Relaxed structures: Ti4InC2P

In Ti4InC2P, one Ti atom in 16 (site 2 of 2) was replaced by Mg, Sc or Ta. All runs used one cell of 32 atoms, in which the atoms and the lattice relaxed.

Ti4InC2P (P-6m2), relaxed in r2SCAN+D3(BJ)-ATM:
{"group": "P-6m2", "cell": {"a": 3.147, "c": 12.77}, "sites": [["C", "2i", "2/3", "1/3", 0.2731], ["In", "1a", 0, 0, 0], ["P", "1d", "1/3", "2/3", 0.5], ["Ti", "2g", 0, 0, 0.366], ["Ti", "2h", "1/3", "2/3", 0.1883]]}

Ti4InC2P (P-6m2), relaxed in HSE06:
{"group": "P-6m2", "cell": {"a": 3.138, "c": 12.783}, "sites": [["C", "2i", "2/3", "1/3", 0.2736], ["In", "1a", 0, 0, 0], ["P", "1d", "1/3", "2/3", 0.5], ["Ti", "2g", 0, 0, 0.3662], ["Ti", "2h", "1/3", "2/3", 0.1896]]}

Ti4InC2P (P-6m2), relaxed in HISS:
{"group": "P-6m2", "cell": {"a": 3.127, "c": 12.729}, "sites": [["C", "2i", "2/3", "1/3", 0.2737], ["In", "1a", 0, 0, 0], ["P", "1d", "1/3", "2/3", 0.5], ["Ti", "2g", 0, 0, 0.3665], ["Ti", "2h", "1/3", "2/3", 0.1897]]}

Mg substituting for Ti (site 2 of 2) in Ti4InC2P (P-6m2), 1 in 16, relaxed in r2SCAN:
{"group": "P3m1", "cell": {"a": 6.337, "c": 12.845}, "sites": [["C", "1c", "2/3", "1/3", 0.2722], ["C", "1c", "2/3", "1/3", 0.7257], ["C", "3d", 0.1669, 0.3338, 0.726], ["C", "3d", 0.1728, 0.3457, 0.2776], ["In", "1b", "1/3", "2/3", 0.0003], ["In", "3d", 0.3382, 0.1691, 0.9973], ["Mg", "1a", 0, 0, 0.1824], ["P", "1a", 0, 0, 0.4998], ["P", "3d", 0.5019, 0.0038, 0.5004], ["Ti", "1a", 0, 0, 0.8098], ["Ti", "1b", "1/3", "2/3", 0.3713], ["Ti", "1b", "1/3", "2/3", 0.6335], ["Ti", "3d", 0.0002, 0.5001, 0.8103], ["Ti", "3d", 0.0043, 0.5021, 0.1906], ["Ti", "3d", 0.331, 0.1655, 0.3658], ["Ti", "3d", 0.333, 0.1665, 0.6336]]}

Mg substituting for Ti (site 2 of 2) in Ti4InC2P (P-6m2), 1 in 16, relaxed in PBEsol:
{"group": "P3m1", "cell": {"a": 6.264, "c": 12.808}, "sites": [["C", "1c", "2/3", "1/3", 0.2719], ["C", "1c", "2/3", "1/3", 0.7264], ["C", "3d", 0.167, 0.334, 0.7264], ["C", "3d", 0.1728, 0.3456, 0.2771], ["In", "1b", "1/3", "2/3", 0.0006], ["In", "3d", 0.3385, 0.1692, 0.9969], ["Mg", "1a", 0, 0, 0.1812], ["P", "1a", 0, 0, 0.5001], ["P", "3d", 0.5022, 0.0045, 0.5003], ["Ti", "1a", 0, 0, 0.8103], ["Ti", "1b", "1/3", "2/3", 0.3707], ["Ti", "1b", "1/3", "2/3", 0.6346], ["Ti", "3d", 0.0005, 0.5002, 0.8109], ["Ti", "3d", 0.0042, 0.5021, 0.1901], ["Ti", "3d", 0.331, 0.1655, 0.3649], ["Ti", "3d", 0.3328, 0.1664, 0.6349]]}

Mg substituting for Ti (site 2 of 2) in Ti4InC2P (P-6m2), 1 in 16, relaxed in r2SCAN+D3(BJ)-ATM:
{"group": "P3m1", "cell": {"a": 6.313, "c": 12.801}, "sites": [["C", "1c", "2/3", "1/3", 0.272], ["C", "1c", "2/3", "1/3", 0.7259], ["C", "3d", 0.1669, 0.3338, 0.7261], ["C", "3d", 0.1727, 0.3454, 0.2774], ["In", "1b", "1/3", "2/3", 0.0003], ["In", "3d", 0.338, 0.169, 0.9975], ["Mg", "1a", 0, 0, 0.1821], ["P", "1a", 0, 0, 0.4998], ["P", "3d", 0.5019, 0.0039, 0.5004], ["Ti", "1a", 0, 0, 0.8103], ["Ti", "1b", "1/3", "2/3", 0.3712], ["Ti", "1b", "1/3", "2/3", 0.6335], ["Ti", "3d", 0.0002, 0.5001, 0.8107], ["Ti", "3d", 0.0042, 0.5021, 0.1901], ["Ti", "3d", 0.331, 0.1655, 0.3657], ["Ti", "3d", 0.333, 0.1665, 0.6337]]}

Mg substituting for Ti (site 2 of 2) in Ti4InC2P (P-6m2), 1 in 16, relaxed in HSE06:
{"group": "P3m1", "cell": {"a": 6.298, "c": 12.812}, "sites": [["C", "1c", "2/3", "1/3", 0.2727], ["C", "1c", "2/3", "1/3", 0.7252], ["C", "3d", 0.1669, 0.3338, 0.7256], ["C", "3d", 0.1731, 0.3463, 0.2782], ["In", "1b", "1/3", "2/3", 0.0002], ["In", "3d", 0.338, 0.169, 0.9972], ["Mg", "1a", 0, 0, 0.1828], ["P", "1a", 0, 0, 0.4998], ["P", "3d", 0.502, 0.004, 0.5005], ["Ti", "1a", 0, 0, 0.809], ["Ti", "1b", "1/3", "2/3", 0.3719], ["Ti", "1b", "1/3", "2/3", 0.6331], ["Ti", "3d", 0.0002, 0.5001, 0.8094], ["Ti", "3d", 0.0044, 0.5022, 0.1915], ["Ti", "3d", 0.3313, 0.1657, 0.366], ["Ti", "3d", 0.333, 0.1665, 0.6334]]}

Mg substituting for Ti (site 2 of 2) in Ti4InC2P (P-6m2), 1 in 16, relaxed in HISS:
{"group": "P3m1", "cell": {"a": 6.277, "c": 12.756}, "sites": [["C", "1c", "2/3", "1/3", 0.2726], ["C", "1c", "2/3", "1/3", 0.7251], ["C", "3d", 0.1668, 0.3337, 0.7256], ["C", "3d", 0.1733, 0.3466, 0.2784], ["In", "1b", "1/3", "2/3", 0.0001], ["In", "3d", 0.3379, 0.169, 0.9973], ["Mg", "1a", 0, 0, 0.1829], ["P", "1a", 0, 0, 0.4997], ["P", "3d", 0.5019, 0.0038, 0.5007], ["Ti", "1a", 0, 0, 0.8091], ["Ti", "1b", "1/3", "2/3", 0.3717], ["Ti", "1b", "1/3", "2/3", 0.6329], ["Ti", "3d", 0.0001, 0.5001, 0.8094], ["Ti", "3d", 0.0042, 0.5021, 0.1913], ["Ti", "3d", 0.3314, 0.1657, 0.3661], ["Ti", "3d", 0.333, 0.1665, 0.6331]]}

Sc substituting for Ti (site 2 of 2) in Ti4InC2P (P-6m2), 1 in 16, relaxed in r2SCAN:
{"group": "P3m1", "cell": {"a": 6.344, "c": 12.863}, "sites": [["C", "1c", "2/3", "1/3", 0.2737], ["C", "1c", "2/3", "1/3", 0.7256], ["C", "3d", 0.1667, 0.3333, 0.7261], ["C", "3d", 0.1707, 0.3414, 0.2768], ["In", "1b", "1/3", "2/3", 0.001], ["In", "3d", 0.3402, 0.1701, 0.9962], ["P", "1a", 0, 0, 0.5004], ["P", "3d", 0.501, 0.002, 0.5009], ["Sc", "1a", 0, 0, 0.1806], ["Ti", "1a", 0, 0, 0.8103], ["Ti", "1b", "1/3", "2/3", 0.37], ["Ti", "1b", "1/3", "2/3", 0.6335], ["Ti", "3d", 0.0001, 0.5001, 0.8097], ["Ti", "3d", 0.0022, 0.5011, 0.191], ["Ti", "3d", 0.3328, 0.1664, 0.3671], ["Ti", "3d", 0.3329, 0.1665, 0.6337]]}

Sc substituting for Ti (site 2 of 2) in Ti4InC2P (P-6m2), 1 in 16, relaxed in PBEsol:
{"group": "P3m1", "cell": {"a": 6.272, "c": 12.818}, "sites": [["C", "1c", "2/3", "1/3", 0.2732], ["C", "1c", "2/3", "1/3", 0.7263], ["C", "3d", 0.1667, 0.3334, 0.7266], ["C", "3d", 0.1705, 0.3409, 0.2761], ["In", "1b", "1/3", "2/3", 0.0011], ["In", "3d", 0.3397, 0.1699, 0.9962], ["P", "1a", 0, 0, 0.5005], ["P", "3d", 0.5012, 0.0024, 0.5008], ["Sc", "1a", 0, 0, 0.18], ["Ti", "1a", 0, 0, 0.8109], ["Ti", "1b", "1/3", "2/3", 0.3691], ["Ti", "1b", "1/3", "2/3", 0.6346], ["Ti", "3d", 0.0003, 0.5001, 0.8105], ["Ti", "3d", 0.0021, 0.501, 0.1903], ["Ti", "3d", 0.3328, 0.1664, 0.3661], ["Ti", "3d", 0.3329, 0.1665, 0.6349]]}

Sc substituting for Ti (site 2 of 2) in Ti4InC2P (P-6m2), 1 in 16, relaxed in r2SCAN+D3(BJ)-ATM:
{"group": "P3m1", "cell": {"a": 6.322, "c": 12.821}, "sites": [["C", "1c", "2/3", "1/3", 0.2736], ["C", "1c", "2/3", "1/3", 0.7258], ["C", "3d", 0.1667, 0.3333, 0.7262], ["C", "3d", 0.1706, 0.3413, 0.2766], ["In", "1b", "1/3", "2/3", 0.0009], ["In", "3d", 0.3402, 0.1701, 0.9963], ["P", "1a", 0, 0, 0.5004], ["P", "3d", 0.501, 0.002, 0.5009], ["Sc", "1a", 0, 0, 0.1802], ["Ti", "1a", 0, 0, 0.8107], ["Ti", "1b", "1/3", "2/3", 0.37], ["Ti", "1b", "1/3", "2/3", 0.6335], ["Ti", "3d", 0.0001, 0.5001, 0.8102], ["Ti", "3d", 0.0021, 0.5011, 0.1906], ["Ti", "3d", 0.3328, 0.1664, 0.3671], ["Ti", "3d", 0.3329, 0.1665, 0.6337]]}

Sc substituting for Ti (site 2 of 2) in Ti4InC2P (P-6m2), 1 in 16, relaxed in HSE06:
{"group": "P3m1", "cell": {"a": 6.305, "c": 12.835}, "sites": [["C", "1c", "2/3", "1/3", 0.274], ["C", "1c", "2/3", "1/3", 0.7253], ["C", "3d", 0.1667, 0.3334, 0.7257], ["C", "3d", 0.1709, 0.3418, 0.2773], ["In", "1b", "1/3", "2/3", 0.001], ["In", "3d", 0.3396, 0.1698, 0.996], ["P", "1a", 0, 0, 0.5005], ["P", "3d", 0.5011, 0.0022, 0.5009], ["Sc", "1a", 0, 0, 0.1812], ["Ti", "1a", 0, 0, 0.8093], ["Ti", "1b", "1/3", "2/3", 0.3706], ["Ti", "1b", "1/3", "2/3", 0.6333], ["Ti", "3d", 0.0002, 0.5001, 0.8089], ["Ti", "3d", 0.0025, 0.5012, 0.1919], ["Ti", "3d", 0.3329, 0.1665, 0.6335], ["Ti", "3d", 0.333, 0.1665, 0.3673]]}

Sc substituting for Ti (site 2 of 2) in Ti4InC2P (P-6m2), 1 in 16, relaxed in HISS:
{"group": "P3m1", "cell": {"a": 6.287, "c": 12.775}, "sites": [["C", "1c", "2/3", "1/3", 0.2741], ["C", "1c", "2/3", "1/3", 0.7251], ["C", "3d", 0.1666, 0.3333, 0.7255], ["C", "3d", 0.1711, 0.3422, 0.2777], ["In", "1b", "1/3", "2/3", 0.0009], ["In", "3d", 0.3398, 0.1699, 0.996], ["P", "1a", 0, 0, 0.5004], ["P", "3d", 0.5011, 0.0021, 0.501], ["Sc", "1a", 0, 0, 0.1812], ["Ti", "1a", 0, 0, 0.8092], ["Ti", "1b", "1/3", "2/3", 0.371], ["Ti", "1b", "1/3", "2/3", 0.6328], ["Ti", "3d", 0.0001, 0.5001, 0.8087], ["Ti", "3d", 0.0025, 0.5013, 0.1921], ["Ti", "3d", 0.3329, 0.1665, 0.633], ["Ti", "3d", 0.333, 0.1665, 0.3677]]}

Ta substituting for Ti (site 2 of 2) in Ti4InC2P (P-6m2), 1 in 16, relaxed in r2SCAN:
{"group": "P3m1", "cell": {"a": 6.325, "c": 12.809}, "sites": [["C", "1c", "2/3", "1/3", 0.2742], ["C", "1c", "2/3", "1/3", 0.7269], ["C", "3d", 0.1666, 0.3332, 0.7266], ["C", "3d", 0.1669, 0.3339, 0.274], ["In", "1b", "1/3", "2/3", 0.9996], ["In", "3d", 0.3342, 0.1671, 0.9992], ["P", "1a", 0, 0, 0.5001], ["P", "3d", 0.0006, 0.5003, 0.5002], ["Ta", "1a", 0, 0, 0.1877], ["Ti", "1a", 0, 0, 0.8111], ["Ti", "1b", "1/3", "2/3", 0.3654], ["Ti", "1b", "1/3", "2/3", 0.6338], ["Ti", "3d", 0.0002, 0.5001, 0.8109], ["Ti", "3d", 0.3335, 0.1667, 0.6339], ["Ti", "3d", 0.3346, 0.1673, 0.367], ["Ti", "3d", 0.5005, 0.0011, 0.1885]]}

Ta substituting for Ti (site 2 of 2) in Ti4InC2P (P-6m2), 1 in 16, relaxed in PBEsol:
{"group": "P3m1", "cell": {"a": 6.258, "c": 12.759}, "sites": [["C", "1c", "2/3", "1/3", 0.2737], ["C", "1c", "2/3", "1/3", 0.7273], ["C", "3d", 0.1666, 0.3332, 0.7271], ["C", "3d", 0.1672, 0.3344, 0.2738], ["In", "1b", "1/3", "2/3", 0.9997], ["In", "3d", 0.3345, 0.1672, 0.999], ["P", "1a", 0, 0, 0.5001], ["P", "3d", 0.0005, 0.5003, 0.5003], ["Ta", "1a", 0, 0, 0.1868], ["Ti", "1a", 0, 0, 0.8117], ["Ti", "1b", "1/3", "2/3", 0.3647], ["Ti", "1b", "1/3", "2/3", 0.6347], ["Ti", "3d", 0.0001, 0.5001, 0.8116], ["Ti", "3d", 0.3334, 0.1667, 0.6348], ["Ti", "3d", 0.3346, 0.1673, 0.3661], ["Ti", "3d", 0.5005, 0.0011, 0.1878]]}

Ta substituting for Ti (site 2 of 2) in Ti4InC2P (P-6m2), 1 in 16, relaxed in r2SCAN+D3(BJ)-ATM:
{"group": "P3m1", "cell": {"a": 6.303, "c": 12.768}, "sites": [["C", "1c", "2/3", "1/3", 0.2741], ["C", "1c", "2/3", "1/3", 0.727], ["C", "3d", 0.1666, 0.3332, 0.7268], ["C", "3d", 0.167, 0.334, 0.2739], ["In", "1b", "1/3", "2/3", 0.9996], ["In", "3d", 0.3343, 0.1671, 0.9991], ["P", "1a", 0, 0, 0.5001], ["P", "3d", 0.0005, 0.5003, 0.5002], ["Ta", "1a", 0, 0, 0.1872], ["Ti", "1a", 0, 0, 0.8115], ["Ti", "1b", "1/3", "2/3", 0.3654], ["Ti", "1b", "1/3", "2/3", 0.6338], ["Ti", "3d", 0.0002, 0.5001, 0.8114], ["Ti", "3d", 0.3335, 0.1667, 0.634], ["Ti", "3d", 0.3346, 0.1673, 0.3669], ["Ti", "3d", 0.5005, 0.001, 0.188]]}

Ta substituting for Ti (site 2 of 2) in Ti4InC2P (P-6m2), 1 in 16, relaxed in HSE06:
{"group": "P3m1", "cell": {"a": 6.285, "c": 12.781}, "sites": [["C", "1c", "2/3", "1/3", 0.2746], ["C", "1c", "2/3", "1/3", 0.7266], ["C", "3d", 0.1666, 0.3331, 0.7262], ["C", "3d", 0.1676, 0.3352, 0.2748], ["In", "1b", "1/3", "2/3", 0.9996], ["In", "3d", 0.3344, 0.1672, 0.9992], ["P", "1a", 0, 0, 0.5001], ["P", "3d", 0.0002, 0.5001, 0.5002], ["Ta", "1a", 0, 0, 0.188], ["Ti", "1a", 0, 0, 0.8102], ["Ti", "1b", "1/3", "2/3", 0.3657], ["Ti", "1b", "1/3", "2/3", 0.6335], ["Ti", "3d", 0.0003, 0.5001, 0.8101], ["Ti", "3d", 0.3336, 0.1668, 0.6338], ["Ti", "3d", 0.3341, 0.1671, 0.3669], ["Ti", "3d", 0.5003, 0.0005, 0.1894]]}

Ta substituting for Ti (site 2 of 2) in Ti4InC2P (P-6m2), 1 in 16, relaxed in HISS:
{"group": "P3m1", "cell": {"a": 6.268, "c": 12.717}, "sites": [["C", "1c", "2/3", "1/3", 0.2748], ["C", "1c", "2/3", "1/3", 0.7265], ["C", "3d", 0.1665, 0.3331, 0.726], ["C", "3d", 0.1678, 0.3356, 0.275], ["In", "1b", "1/3", "2/3", 0.9995], ["In", "3d", 0.3344, 0.1672, 0.9992], ["P", "1a", 0, 0, 0.5001], ["P", "3d", 0, 0.5, 0.5003], ["Ta", "1a", 0, 0, 0.1882], ["Ti", "1a", 0, 0, 0.8099], ["Ti", "1b", "1/3", "2/3", 0.3665], ["Ti", "1b", "1/3", "2/3", 0.6327], ["Ti", "3d", 0.0003, 0.5002, 0.8098], ["Ti", "3d", 0.3337, 0.1668, 0.633], ["Ti", "3d", 0.3338, 0.1669, 0.3676], ["Ti", "3d", 0.5001, 0.0003, 0.1896]]}
